Relaxed structures: Ru3RhCo2Al6

Biaxial strain was applied to Ru3RhCo2Al6 in the (001) plane. Positive strain is tensile. Indices refer to the conventional cell of the ordered crystal (Cm). The atoms and the rest of the lattice relaxed, so that the only stress is the imposed one.

Ru3RhCo2Al6 (Cm), relaxed in PBEsol (VASP):
{"group": "Cm", "cell": {"a": 8.308, "b": 5.845, "c": 6.565, "beta": 108.73}, "sites": [["Al", "4b", 0.0866, 0.2484, 0.3382], ["Al", "4b", 0.2487, 0.2468, 0.9998], ["Al", "4b", 0.4145, 0.2448, 0.6619], ["Co", "2a", 0.1658, 0, 0.6658], ["Co", "2a", 0.3332, 0, 0.3331], ["Rh", "2a", 0.0018, 0, 0.9993], ["Ru", "2a", 0.1664, 0.5, 0.6666], ["Ru", "2a", 0.3372, 0.5, 0.3344], ["Ru", "2a", 0.4962, 0, 0.001]]}

Ru3RhCo2Al6 (Cm), relaxed in TPSS (VASP):
{"group": "Cm", "cell": {"a": 8.344, "b": 5.873, "c": 6.592, "beta": 108.72}, "sites": [["Al", "4b", 0.0866, 0.2486, 0.3385], ["Al", "4b", 0.2487, 0.2468, 0.9998], ["Al", "4b", 0.4144, 0.2446, 0.6616], ["Co", "2a", 0.1658, 0, 0.6658], ["Co", "2a", 0.3329, 0, 0.3332], ["Rh", "2a", 0.002, 0, 0.9991], ["Ru", "2a", 0.1664, 0.5, 0.6667], ["Ru", "2a", 0.3374, 0.5, 0.3342], ["Ru", "2a", 0.496, 0, 0.0012]]}

Ru3RhCo2Al6 (Cm), relaxed in PBE (CP2K):
{"group": "Cm", "cell": {"a": 8.38, "b": 5.898, "c": 6.62, "beta": 108.72}, "sites": [["Al", "4b", 0.0866, 0.2487, 0.3385], ["Al", "4b", 0.2487, 0.247, 0.9998], ["Al", "4b", 0.4142, 0.2442, 0.6615], ["Co", "2a", 0.166, 0, 0.6654], ["Co", "2a", 0.3329, 0, 0.3334], ["Rh", "2a", 0.0023, 0, 0.9991], ["Ru", "2a", 0.1663, 0.5, 0.6665], ["Ru", "2a", 0.3375, 0.5, 0.3347], ["Ru", "2a", 0.4958, 0, 0.0011]]}

Ru3RhCo2Al6 (Cm), -1.2% biaxial strain in the (001) plane, relaxed in PBEsol (VASP):
{"group": "Cm", "cell": {"a": 8.208, "b": 5.775, "c": 6.604, "beta": 108.39}, "sites": [["Al", "4b", 0.0865, 0.2488, 0.3383], ["Al", "4b", 0.2487, 0.2472, 0.9998], ["Al", "4b", 0.4145, 0.2451, 0.6618], ["Co", "2a", 0.1656, 0, 0.6659], ["Co", "2a", 0.3333, 0, 0.3331], ["Rh", "2a", 0.0015, 0, 0.9995], ["Ru", "2a", 0.1666, 0.5, 0.6666], ["Ru", "2a", 0.3371, 0.5, 0.3344], ["Ru", "2a", 0.4964, 0, 0.0008]]}

Ru3RhCo2Al6 (Cm), -1.2% biaxial strain in the (001) plane, relaxed in PBE (CP2K):
{"group": "Cm", "cell": {"a": 8.28, "b": 5.827, "c": 6.658, "beta": 108.38}, "sites": [["Al", "4b", 0.0866, 0.2491, 0.3386], ["Al", "4b", 0.2487, 0.2475, 0.9999], ["Al", "4b", 0.4143, 0.2445, 0.6614], ["Co", "2a", 0.1658, 0, 0.6654], ["Co", "2a", 0.3331, 0, 0.3334], ["Rh", "2a", 0.002, 0, 0.9994], ["Ru", "2a", 0.1665, 0.5, 0.6665], ["Ru", "2a", 0.3373, 0.5, 0.3347], ["Ru", "2a", 0.4961, 0, 0.0008]]}

Ru3RhCo2Al6 (Cm), -2.4% biaxial strain in the (001) plane, relaxed in PBEsol (VASP):
{"group": "Cm", "cell": {"a": 8.109, "b": 5.705, "c": 6.643, "beta": 108.06}, "sites": [["Al", "4b", 0.0865, 0.249, 0.3383], ["Al", "4b", 0.2487, 0.2476, 0.9999], ["Al", "4b", 0.4145, 0.2453, 0.6617], ["Co", "2a", 0.1655, 0, 0.6659], ["Co", "2a", 0.3335, 0, 0.333], ["Rh", "2a", 0.0013, 0, 0.9996], ["Ru", "2a", 0.1667, 0.5, 0.6666], ["Ru", "2a", 0.3369, 0.5, 0.3344], ["Ru", "2a", 0.4966, 0, 0.0006]]}

Ru3RhCo2Al6 (Cm), -2.4% biaxial strain in the (001) plane, relaxed in PBE (CP2K):
{"group": "Cm", "cell": {"a": 8.179, "b": 5.757, "c": 6.697, "beta": 108.05}, "sites": [["Al", "4b", 0.0866, 0.2494, 0.3387], ["Al", "4b", 0.2487, 0.2478, 0.9999], ["Al", "4b", 0.4144, 0.2449, 0.6613], ["Co", "2a", 0.1657, 0, 0.6655], ["Co", "2a", 0.3332, 0, 0.3334], ["Rh", "2a", 0.0018, 0, 0.9996], ["Ru", "2a", 0.1667, 0.5, 0.6666], ["Ru", "2a", 0.3371, 0.5, 0.3346], ["Ru", "2a", 0.4963, 0, 0.0006]]}

Ru3RhCo2Al6 (Cm), -3.6% biaxial strain in the (001) plane, relaxed in PBEsol (VASP):
{"group": "Cm", "cell": {"a": 8.009, "b": 5.635, "c": 6.683, "beta": 107.72}, "sites": [["Al", "4b", 0.0865, 0.2492, 0.3384], ["Al", "4b", 0.2487, 0.2479, 0.9999], ["Al", "4b", 0.4145, 0.2455, 0.6616], ["Co", "2a", 0.1653, 0, 0.666], ["Co", "2a", 0.3336, 0, 0.3329], ["Rh", "2a", 0.0011, 0, 0.9997], ["Ru", "2a", 0.1669, 0.5, 0.6667], ["Ru", "2a", 0.3367, 0.5, 0.3343], ["Ru", "2a", 0.4968, 0, 0.0005]]}

Ru3RhCo2Al6 (Cm), -3.6% biaxial strain in the (001) plane, relaxed in TPSS (VASP):
{"group": "Cm", "cell": {"a": 8.044, "b": 5.661, "c": 6.704, "beta": 107.74}, "sites": [["Al", "4b", 0.0867, 0.2494, 0.3387], ["Al", "4b", 0.2487, 0.248, 0.9998], ["Al", "4b", 0.4144, 0.2453, 0.6613], ["Co", "2a", 0.1653, 0, 0.666], ["Co", "2a", 0.3334, 0, 0.3331], ["Rh", "2a", 0.0014, 0, 0.9996], ["Ru", "2a", 0.1669, 0.5, 0.6668], ["Ru", "2a", 0.337, 0.5, 0.3341], ["Ru", "2a", 0.4965, 0, 0.0006]]}

Ru3RhCo2Al6 (Cm), -3.6% biaxial strain in the (001) plane, relaxed in PBE (CP2K):
{"group": "Cm", "cell": {"a": 8.078, "b": 5.686, "c": 6.736, "beta": 107.72}, "sites": [["Al", "4b", 0.0865, 0.2497, 0.3388], ["Al", "4b", 0.2487, 0.2482, 0.9999], ["Al", "4b", 0.4144, 0.2451, 0.6612], ["Co", "2a", 0.1655, 0, 0.6655], ["Co", "2a", 0.3334, 0, 0.3333], ["Rh", "2a", 0.0015, 0, 0.9997], ["Ru", "2a", 0.1668, 0.5, 0.6666], ["Ru", "2a", 0.3369, 0.5, 0.3346], ["Ru", "2a", 0.4965, 0, 0.0005]]}

Ru3RhCo2Al6 (Cm), -3.6% biaxial strain in the (001) plane, other dimensions held, relaxed in PBEsol (VASP):
{"group": "Cm", "cell": {"a": 8.009, "b": 5.635, "c": 6.541, "beta": 108.1}, "sites": [["Al", "4b", 0.0867, 0.2485, 0.3387], ["Al", "4b", 0.2487, 0.247, 0.9998], ["Al", "4b", 0.4144, 0.2449, 0.6614], ["Co", "2a", 0.1654, 0, 0.666], ["Co", "2a", 0.3334, 0, 0.3331], ["Rh", "2a", 0.0013, 0, 0.9992], ["Ru", "2a", 0.1668, 0.5, 0.6668], ["Ru", "2a", 0.3368, 0.5, 0.334], ["Ru", "2a", 0.4967, 0, 0.001]]}

Ru3RhCo2Al6 (Cm), -3.6% biaxial strain in the (001) plane, other dimensions held, relaxed in PBE (CP2K):
{"group": "Cm", "cell": {"a": 8.078, "b": 5.686, "c": 6.596, "beta": 108.09}, "sites": [["Al", "4b", 0.0867, 0.2489, 0.3389], ["Al", "4b", 0.2487, 0.2473, 0.9999], ["Al", "4b", 0.4142, 0.2446, 0.6611], ["Co", "2a", 0.1656, 0, 0.6656], ["Co", "2a", 0.3332, 0, 0.3334], ["Rh", "2a", 0.0017, 0, 0.9992], ["Ru", "2a", 0.1667, 0.5, 0.6668], ["Ru", "2a", 0.337, 0.5, 0.3343], ["Ru", "2a", 0.4964, 0, 0.001]]}
